Relaxed structures: ThFe4P12

One point defect at a time was put into ThFe4P12: P vacancy; Fe vacancy; P-on-Fe antisite. The perfect cell has 34 atoms. Its lattice was held, and the atoms relaxed.

ThFe4P12 (Im-3), relaxed in r2SCAN:
{"group": "Im-3", "cell": {"a": 7.781}, "sites": [["Fe", "8c", 0.25, 0.25, 0.25], ["P", "24g", 0, 0.3517, 0.1517], ["Th", "2a", 0, 0, 0]]}

A neutral P vacancy in ThFe4P12 (Im-3), 34-atom cell, spin-polarized, relaxed in r2SCAN:
33
Lattice="0 7.7815 0 0 0 -7.7815 -7.7815 0 0" pbc="T T T"
P -0.006 2.73 -6.608
P -5.066 3.894 -6.63
P -2.714 3.888 -6.625
P 0 5.039 -6.602
Fe -5.839 1.943 -5.835
Fe -1.929 1.953 -5.785
Fe -5.829 5.836 -5.837
Fe -1.941 5.825 -5.828
P -3.894 1.14 -5.071
P -3.883 6.623 -5.079
P -6.598 7.775 -5.041
P -1.172 7.768 -5.043
P -6.641 2.705 -3.891
P -1.167 2.697 -3.891
Th -3.914 3.906 -3.891
P -6.638 5.069 -3.891
P -1.159 5.061 -3.891
P -3.894 1.14 -2.71
P -3.883 6.623 -2.702
P -6.598 7.775 -2.741
P -1.172 7.768 -2.738
Fe -1.929 1.953 -1.996
Fe -1.941 5.825 -1.953
Fe -5.839 1.943 -1.947
Fe -5.829 5.836 -1.944
P -0.006 2.73 -1.173
P -5.066 3.894 -1.152
P -2.714 3.888 -1.156
P 0 5.039 -1.179
P -5.143 1.148 0
P -4.99 6.656 0
P -2.712 6.723 0
Th -7.773 7.748 0

A neutral P vacancy in ThFe4P12 (Im-3), 34-atom cell, spin-polarized, relaxed in PBEsol (doubtful):
33
Lattice="0 7.7229 0 0 0 -7.7229 -7.7229 0 0" pbc="T T T"
P -5.048 3.865 -6.572
P -2.685 3.854 -6.575
P -0.002 2.717 -6.546
P 0 5.022 -6.54
Fe -5.789 1.931 -5.794
Fe -1.912 1.952 -5.757
Fe -5.792 5.795 -5.792
Fe -1.936 5.802 -5.791
P -3.854 1.146 -5.057
P -6.537 0.003 -5.012
P -1.183 0.012 -5.012
P -3.866 6.578 -5.044
P -6.579 2.667 -3.861
P -1.162 2.658 -3.861
Th -3.883 3.86 -3.861
P -6.584 5.047 -3.861
P -1.151 5.039 -3.861
P -6.537 0.003 -2.711
P -1.183 0.012 -2.711
P -3.854 1.146 -2.666
P -3.866 6.578 -2.679
Fe -1.912 1.952 -1.966
Fe -5.789 1.931 -1.929
Fe -5.792 5.795 -1.931
Fe -1.936 5.802 -1.932
P -0.002 2.717 -1.177
P -5.048 3.865 -1.151
P 0 5.022 -1.183
P -2.685 3.854 -1.148
Th -7.706 0.009 0
P -5.019 1.134 0
P -2.725 6.472 0
P -4.98 6.556 0

A neutral Fe vacancy in ThFe4P12 (Im-3), 34-atom cell, relaxed in r2SCAN:
{"group": "R-3", "cell": {"a": 11.005, "c": 13.478}, "sites": [["Fe", "3a", 0, 0, 0], ["Fe", "9d", 0, 0.5, 0.5], ["Fe", "9e", 0, 0.5, 0], ["P", "18f", 0.0154, 0.8325, 0.083], ["P", "18f", 0.0183, 0.8279, 0.5831], ["P", "18f", 0.0455, 0.446, 0.3498], ["P", "18f", 0.049, 0.449, 0.8499], ["Th", "6c", 0, 0, 0.2551]]}

A neutral Fe vacancy in ThFe4P12 (Im-3), 34-atom cell, relaxed in PBEsol:
{"group": "R-3", "cell": {"a": 10.922, "c": 13.377}, "sites": [["Fe", "3a", 0, 0, 0], ["Fe", "9d", 0, 0.5, 0.5], ["Fe", "9e", 0, 0.5, 0], ["P", "18f", 0.0143, 0.832, 0.0824], ["P", "18f", 0.016, 0.8301, 0.5813], ["P", "18f", 0.0459, 0.4452, 0.3506], ["P", "18f", 0.0486, 0.4478, 0.8507], ["Th", "6c", 0, 0, 0.2527]]}

A neutral P-on-Fe antisite in ThFe4P12 (Im-3), 34-atom cell, relaxed in r2SCAN:
{"group": "R-3", "cell": {"a": 11.005, "c": 13.478}, "sites": [["Fe", "3a", 0, 0, 0], ["Fe", "9d", 0, 0.5, 0.5], ["Fe", "9e", 0, 0.5, 0], ["P", "3b", 0, 0, 0.5], ["P", "18f", 0.0157, 0.8319, 0.0822], ["P", "18f", 0.0211, 0.8228, 0.5878], ["P", "18f", 0.0478, 0.449, 0.3499], ["P", "18f", 0.052, 0.4508, 0.85], ["Th", "6c", 0, 0, 0.2458]]}

A neutral P-on-Fe antisite in ThFe4P12 (Im-3), 34-atom cell, relaxed in PBEsol:
{"group": "R-3", "cell": {"a": 10.922, "c": 13.377}, "sites": [["Fe", "3a", 0, 0, 0], ["Fe", "9d", 0, 0.5, 0.5], ["Fe", "9e", 0, 0.5, 0], ["P", "3b", 0, 0, 0.5], ["P", "18f", 0.0141, 0.8313, 0.0816], ["P", "18f", 0.0203, 0.8229, 0.5875], ["P", "18f", 0.0469, 0.4471, 0.3509], ["P", "18f", 0.0516, 0.4497, 0.8509], ["Th", "6c", 0, 0, 0.2465]]}
